Relaxed structures: Pd2AuIn

In Pd2AuIn, every Au atom was replaced by Co, Ni or Cu. Each began in the structure of Pd2AuIn, and the atoms and the lattice relaxed within its symmetry.

Pd2AuIn (P4/mmm), relaxed in LDA (Quantum ESPRESSO):
{"group": "P4/mmm", "cell": {"a": 4.067, "c": 3.814}, "sites": [["Au", "1a", 0, 0, 0], ["In", "1c", 0.5, 0.5, 0], ["Pd", "2e", 0, 0.5, 0.5]]}

Pd2AuIn (P4/mmm), relaxed in MS1 (VASP):
{"group": "P4/mmm", "cell": {"a": 4.105, "c": 3.863}, "sites": [["Au", "1a", 0, 0, 0], ["In", "1c", 0.5, 0.5, 0], ["Pd", "2e", 0, 0.5, 0.5]]}

Pd2AuIn (P4/mmm), relaxed in r2SCAN+rVV10 (our DFT code):
{"group": "P4/mmm", "cell": {"a": 4.115, "c": 3.865}, "sites": [["Au", "1a", 0, 0, 0], ["In", "1c", 0.5, 0.5, 0], ["Pd", "2e", 0, 0.5, 0.5]]}

Pd2AuIn (P4/mmm), relaxed in HSE06 (our DFT code):
{"group": "P4/mmm", "cell": {"a": 4.148, "c": 3.868}, "sites": [["Au", "1a", 0, 0, 0], ["In", "1c", 0.5, 0.5, 0], ["Pd", "2e", 0, 0.5, 0.5]]}

Pd2AuIn (P4/mmm), relaxed in WC (SIESTA):
{"group": "P4/mmm", "cell": {"a": 4.128, "c": 3.873}, "sites": [["Au", "1a", 0, 0, 0], ["In", "1c", 0.5, 0.5, 0], ["Pd", "2e", 0, 0.5, 0.5]]}

Pd2CoIn (P4/mmm), spin-polarized, relaxed in PBEsol (our DFT code):
{"group": "P4/mmm", "cell": {"a": 3.952, "c": 3.796}, "sites": [["Co", "1a", 0, 0, 0], ["In", "1c", 0.5, 0.5, 0], ["Pd", "2e", 0, 0.5, 0.5]]}

Pd2CoIn (P4/mmm), spin-polarized, relaxed in MS1 (VASP):
{"group": "P4/mmm", "cell": {"a": 4.046, "c": 3.731}, "sites": [["Co", "1a", 0, 0, 0], ["In", "1c", 0.5, 0.5, 0], ["Pd", "2e", 0, 0.5, 0.5]]}

Pd2CoIn (P4/mmm), spin-polarized, relaxed in r2SCAN+rVV10 (our DFT code):
{"group": "P4/mmm", "cell": {"a": 4.049, "c": 3.718}, "sites": [["Co", "1a", 0, 0, 0], ["In", "1c", 0.5, 0.5, 0], ["Pd", "2e", 0, 0.5, 0.5]]}

Pd2CoIn (P4/mmm), spin-polarized, relaxed in HSE06 (our DFT code):
{"group": "P4/mmm", "cell": {"a": 4.094, "c": 3.741}, "sites": [["Co", "1a", 0, 0, 0], ["In", "1c", 0.5, 0.5, 0], ["Pd", "2e", 0, 0.5, 0.5]]}

Pd2NiIn (P4/mmm), spin-polarized, relaxed in PBEsol (our DFT code):
{"group": "P4/mmm", "cell": {"a": 3.946, "c": 3.775}, "sites": [["In", "1c", 0.5, 0.5, 0], ["Ni", "1a", 0, 0, 0], ["Pd", "2e", 0, 0.5, 0.5]]}

Pd2NiIn (P4/mmm), spin-polarized, relaxed in LDA (Quantum ESPRESSO):
{"group": "P4/mmm", "cell": {"a": 3.908, "c": 3.728}, "sites": [["In", "1c", 0.5, 0.5, 0], ["Ni", "1a", 0, 0, 0], ["Pd", "2e", 0, 0.5, 0.5]]}

Pd2NiIn (P4/mmm), spin-polarized, relaxed in MS1 (VASP):
{"group": "P4/mmm", "cell": {"a": 3.963, "c": 3.78}, "sites": [["In", "1c", 0.5, 0.5, 0], ["Ni", "1a", 0, 0, 0], ["Pd", "2e", 0, 0.5, 0.5]]}

Pd2NiIn (P4/mmm), spin-polarized, relaxed in r2SCAN+rVV10 (our DFT code):
{"group": "P4/mmm", "cell": {"a": 3.973, "c": 3.75}, "sites": [["In", "1c", 0.5, 0.5, 0], ["Ni", "1a", 0, 0, 0], ["Pd", "2e", 0, 0.5, 0.5]]}

Pd2NiIn (P4/mmm), spin-polarized, relaxed in HSE06 (our DFT code):
{"group": "P4/mmm", "cell": {"a": 4.039, "c": 3.758}, "sites": [["In", "1c", 0.5, 0.5, 0], ["Ni", "1a", 0, 0, 0], ["Pd", "2e", 0, 0.5, 0.5]]}

Pd2NiIn (P4/mmm), spin-polarized, relaxed in WC (SIESTA):
{"group": "P4/mmm", "cell": {"a": 3.955, "c": 3.812}, "sites": [["In", "1c", 0.5, 0.5, 0], ["Ni", "1a", 0, 0, 0], ["Pd", "2e", 0, 0.5, 0.5]]}

Pd2CuIn (P4/mmm), relaxed in r2SCAN (our DFT code):
{"group": "P4/mmm", "cell": {"a": 4.056, "c": 3.707}, "sites": [["Cu", "1a", 0, 0, 0], ["In", "1c", 0.5, 0.5, 0], ["Pd", "2e", 0, 0.5, 0.5]]}

Pd2CuIn (P4/mmm), relaxed in PBEsol (our DFT code):
{"group": "P4/mmm", "cell": {"a": 4.022, "c": 3.696}, "sites": [["Cu", "1a", 0, 0, 0], ["In", "1c", 0.5, 0.5, 0], ["Pd", "2e", 0, 0.5, 0.5]]}

Pd2CuIn (P4/mmm), relaxed in MS1 (VASP):
{"group": "P4/mmm", "cell": {"a": 4.027, "c": 3.706}, "sites": [["Cu", "1a", 0, 0, 0], ["In", "1c", 0.5, 0.5, 0], ["Pd", "2e", 0, 0.5, 0.5]]}

Pd2CuIn (P4/mmm), relaxed in r2SCAN+rVV10 (our DFT code):
{"group": "P4/mmm", "cell": {"a": 4.036, "c": 3.69}, "sites": [["Cu", "1a", 0, 0, 0], ["In", "1c", 0.5, 0.5, 0], ["Pd", "2e", 0, 0.5, 0.5]]}

Pd2CuIn (P4/mmm), relaxed in HSE06 (our DFT code):
{"group": "P4/mmm", "cell": {"a": 4.072, "c": 3.72}, "sites": [["Cu", "1a", 0, 0, 0], ["In", "1c", 0.5, 0.5, 0], ["Pd", "2e", 0, 0.5, 0.5]]}

Pd2NiIn (P4/mmm), held on the lattice of Pd2AuIn, spin-polarized, relaxed in r2SCAN (our DFT code):
{"group": "P4/mmm", "cell": {"a": 4.136, "c": 3.884}, "sites": [["In", "1c", 0.5, 0.5, 0], ["Ni", "1a", 0, 0, 0], ["Pd", "2e", 0, 0.5, 0.5]]}

Pd2NiIn (P4/mmm), held on the lattice of Pd2AuIn, spin-polarized, relaxed in PBEsol (our DFT code):
{"group": "P4/mmm", "cell": {"a": 4.106, "c": 3.853}, "sites": [["In", "1c", 0.5, 0.5, 0], ["Ni", "1a", 0, 0, 0], ["Pd", "2e", 0, 0.5, 0.5]]}

Pd2NiIn (P4/mmm), held on the lattice of Pd2AuIn, spin-polarized, relaxed in MS1 (VASP):
{"group": "P4/mmm", "cell": {"a": 4.106, "c": 3.863}, "sites": [["In", "1c", 0.5, 0.5, 0], ["Ni", "1a", 0, 0, 0], ["Pd", "2e", 0, 0.5, 0.5]]}

Pd2NiIn (P4/mmm), held on the lattice of Pd2AuIn, spin-polarized, relaxed in r2SCAN+rVV10 (our DFT code):
{"group": "P4/mmm", "cell": {"a": 4.115, "c": 3.865}, "sites": [["In", "1c", 0.5, 0.5, 0], ["Ni", "1a", 0, 0, 0], ["Pd", "2e", 0, 0.5, 0.5]]}

Pd2NiIn (P4/mmm), held on the lattice of Pd2AuIn, spin-polarized, relaxed in HSE06 (our DFT code):
{"group": "P4/mmm", "cell": {"a": 4.148, "c": 3.868}, "sites": [["In", "1c", 0.5, 0.5, 0], ["Ni", "1a", 0, 0, 0], ["Pd", "2e", 0, 0.5, 0.5]]}
